Computed properties of PdGeBi (C2/m)

The starting structure is a calculated one from the Alexandria database (agm002068425).

Our DFT code relaxed the cell in r2SCAN, with our DFT code's soft PAW datasets, plane waves to 500 eV, Gaussian smearing of 0.1 eV. A copy was also relaxed with PBEsol (our DFT code) and the machine-learned potential MACE-MPA-0.

Computing times, on virtual CPUs of a shared Intel Xeon server
Method | k-points | One run
r2SCAN (our DFT code) | 10×10×5 | 1.9 min on 2 CPUs
r2SCAN (VASP) | 10×10×5 | not given
PBEsol (our DFT code) | 10×10×5 | 2.1 min on 1 CPU
r2SCAN+D3(BJ)+SOC (our DFT code) | 10×10×5 | 4.1 min on 2 CPUs
TM (VASP) | 10×10×5 | not given
HSE06 (our DFT code) | 10×10×5 | 2.6 min on 8 CPUs
MACE-MPA-0 | n/a | under 1 s on 1 CPU
One run is the wall time to compute the 6-atom cell from scratch, at fixed geometry with those k-points, plus any analysis of its bands, orbitals and charges, which differs between methods.

The density of states is a broadened average over interpolated bands, and can be 20% or more from the value at the Fermi level itself.

data_PdGeBi
_symmetry_space_group_name_H-M 'C2/m'
_symmetry_Int_Tables_number 12
_cell_length_a 8.784
_cell_length_b 4.004
_cell_length_c 7.699
_cell_angle_alpha 90
_cell_angle_beta 97.2
_cell_angle_gamma 90
loop_
_atom_site_label
_atom_site_fract_x
_atom_site_fract_y
_atom_site_fract_z
Ge1 0.3661 0 0.5477
Pd1 0.1861 0 0.2648
Bi1 0.867 0 0.133

Property | r2SCAN | PBEsol | MACE-MPA-0
Formation energy (eV/atom) | −0.169 | −0.240 | −0.219
Volume per atom (Å³) | 22.39 | 21.84 | 22.99
Bulk modulus (GPa) | n/a | 88 | 64
Density of states at E_F (states/eV per atom) | 0.34 | 0.35 | n/a
Shear modulus (GPa) | n/a | 24 | 15
Debye temperature from elasticity (K) | n/a | 186 | 152
Highest phonon at Γ (cm⁻¹) | n/a | 231 | 194

It has no band gap in r2SCAN. It has none in HSE06 either.

At 0 K, PBEsol finds no imaginary vibration at the zone centre.